Fe8In (I4/mmm)

Fe8In was built from Fe8Ga (I4/mmm) by replacing Ga by In.

How was it computed?
Structure relaxed by r2SCAN in our DFT code. Also run on that structure: mBEEF (VASP). Relaxed separately: PBEsol (our DFT code) and the machine-learned potential PET-OMat-S.

Computing times, on virtual CPUs of a shared AMD EPYC server
Method | k-points | One run
r2SCAN (our DFT code) | 12×12×12 | 3 min on 2 CPUs
PBEsol (our DFT code) | 12×12×12 | 89 s on 2 CPUs
r2SCAN+rVV10 (our DFT code) | 12×12×12 | 1.7 min on 2 CPUs
mBEEF (VASP) | 12×12×12 | not given
PET-OMat-S | n/a | under 1 s on 1 CPU
PBEsol+DMFT (w2dynamics) | 12×12×12 | not given
One run is the wall time to compute the 9-atom cell from scratch, at fixed geometry with those k-points, plus any analysis of its bands, orbitals and charges, which differs between methods. DMFT's k-points and times are for primitive cells, which can have fewer atoms, and one run covers its bands and all the iterations of its loop.

r2SCAN tends to overstate a metal's moments. mBEEF is a meta-GGA that was fitted to molecules, solids and adsorption together. The density of states is a broadened average over interpolated bands, and can be 20% or more from the value at the Fermi level itself. Bulk Fe8In was computed with parallel spins. At its relaxed geometry under PBEsol, the lower of two antiparallel starts ends about 30 meV per magnetic atom higher, and no other order was tried.

Where are the atoms?
The crystal is tetragonal, I4/mmm (No. 139), with a = 8.776 Å, c = 2.991 Å. Its sites are Fe 8h (0.322, 0.322, 0), 8i (0, 0.338, 0); In 2a (0, 0, 0).

What is known of its stability?
At 0 K, r2SCAN finds no imaginary vibration at the zone centre. In r2SCAN it is unstable against its elements.

What does the calculation predict?
Formation energy (eV/atom): r2SCAN gives 0.073, PBEsol gives 0.111, PET-OMat-S gives 0.092
Spin moment per atom (μB): r2SCAN gives 2.38, PBEsol gives 2.01, mBEEF gives 2.34
Volume per atom (Å³): r2SCAN gives 12.80, PBEsol gives 11.97, PET-OMat-S gives 12.54
Bulk modulus (GPa): PBEsol gives 158, PET-OMat-S gives 125
Density of states at E_F (states/eV per atom): r2SCAN gives 0.71, PBEsol gives 0.95, mBEEF gives 0.77
Shear modulus (GPa): PBEsol gives 80, PET-OMat-S gives 66
Debye temperature from elasticity (K): PBEsol gives 441, PET-OMat-S gives 402
Highest phonon at Γ (cm⁻¹): r2SCAN gives 309, PBEsol gives 319, PET-OMat-S gives 316

It has no band gap in r2SCAN, and the states at the Fermi level are mainly Fe d. Dynamical mean-field theory (PBEsol+DMFT in w2dynamics; U = 6.6 eV and J = 0.82 eV on Fe d) describes the paramagnet at 600 K. Such results depend on U and J. The paramagnet is a bad metal, in which d electrons of Fe scatter too strongly to form quasiparticles, so it has no mass enhancement. It has unscreened d moments of up to 2.2 μB.